Relaxed structures: MgAgSb

In MgAgSb, a fraction x of the Ag atoms was replaced by Cu. Every composition used one cell of 12 atoms with 4 of these sites, and the atoms and the lattice relaxed.

MgAgSb (F-43m), relaxed in WC (SIESTA):
{"group": "F-43m", "cell": {"a": 6.531}, "sites": [["Ag", "4d", 0.25, 0.25, 0.75], ["Mg", "4a", 0, 0, 0], ["Sb", "4b", 0, 0, 0.5]]}

Mg4CuAg3Sb4 (P-43m), relaxed in PBEsol (VASP):
{"group": "P-43m", "cell": {"a": 6.397}, "sites": [["Ag", "3d", 0, 0, 0.5], ["Cu", "1b", 0.5, 0.5, 0.5], ["Mg", "4e", 0.2542, 0.2542, 0.7458], ["Sb", "4e", 0.2585, 0.2585, 0.2585]]}

Mg4CuAg3Sb4 (P-43m), relaxed in LDA (GPAW):
{"group": "P-43m", "cell": {"a": 6.32}, "sites": [["Ag", "3d", 0, 0, 0.5], ["Cu", "1b", 0.5, 0.5, 0.5], ["Mg", "4e", 0.2539, 0.2539, 0.7461], ["Sb", "4e", 0.2587, 0.2587, 0.2587]]}

Mg2CuAgSb2 (P-4m2), relaxed in r2SCAN (VASP):
{"group": "P-4m2", "cell": {"a": 4.465, "c": 6.419}, "sites": [["Ag", "1d", 0, 0, 0.5], ["Cu", "1b", 0.5, 0.5, 0], ["Mg", "2g", 0, 0.5, 0.2405], ["Sb", "2g", 0, 0.5, 0.7658]]}

Mg2CuAgSb2 (P-4m2), relaxed in PBEsol (VASP):
{"group": "P-4m2", "cell": {"a": 4.453, "c": 6.371}, "sites": [["Ag", "1d", 0, 0, 0.5], ["Cu", "1b", 0.5, 0.5, 0], ["Mg", "2g", 0, 0.5, 0.2424], ["Sb", "2g", 0, 0.5, 0.7657]]}

Mg2CuAgSb2 (P-4m2), relaxed in LDA (GPAW):
{"group": "P-4m2", "cell": {"a": 4.398, "c": 6.29}, "sites": [["Ag", "1d", 0, 0, 0.5], ["Cu", "1b", 0.5, 0.5, 0], ["Mg", "2g", 0, 0.5, 0.2428], ["Sb", "2g", 0, 0.5, 0.7662]]}

Mg2CuAgSb2 (P-4m2), relaxed in WC (SIESTA):
{"group": "P-4m2", "cell": {"a": 4.493, "c": 6.432}, "sites": [["Ag", "1d", 0, 0, 0.5], ["Cu", "1b", 0.5, 0.5, 0], ["Mg", "2g", 0, 0.5, 0.2425], ["Sb", "2g", 0, 0.5, 0.7659]]}

Mg4Cu3AgSb4 (P-43m), relaxed in PBEsol (VASP):
{"group": "P-43m", "cell": {"a": 6.245}, "sites": [["Ag", "1a", 0, 0, 0], ["Cu", "3c", 0, 0.5, 0.5], ["Mg", "4e", 0.2531, 0.2531, 0.2531], ["Sb", "4e", 0.2574, 0.2574, 0.7426]]}

Mg4Cu3AgSb4 (P-43m), relaxed in LDA (GPAW):
{"group": "P-43m", "cell": {"a": 6.164}, "sites": [["Ag", "1a", 0, 0, 0], ["Cu", "3c", 0, 0.5, 0.5], ["Mg", "4e", 0.253, 0.253, 0.253], ["Sb", "4e", 0.2576, 0.2576, 0.7424]]}

MgCuSb (F-43m), relaxed in r2SCAN (VASP):
{"group": "F-43m", "cell": {"a": 6.185}, "sites": [["Cu", "4d", 0.25, 0.25, 0.75], ["Mg", "4a", 0, 0, 0], ["Sb", "4b", 0, 0, 0.5]]}

MgCuSb (F-43m), relaxed in LDA (GPAW):
{"group": "F-43m", "cell": {"a": 6.083}, "sites": [["Cu", "4d", 0.25, 0.25, 0.75], ["Mg", "4a", 0, 0, 0], ["Sb", "4b", 0, 0, 0.5]]}

MgCuSb (F-43m), relaxed in WC (SIESTA):
{"group": "F-43m", "cell": {"a": 6.214}, "sites": [["Cu", "4d", 0.25, 0.25, 0.75], ["Mg", "4a", 0, 0, 0], ["Sb", "4b", 0, 0, 0.5]]}
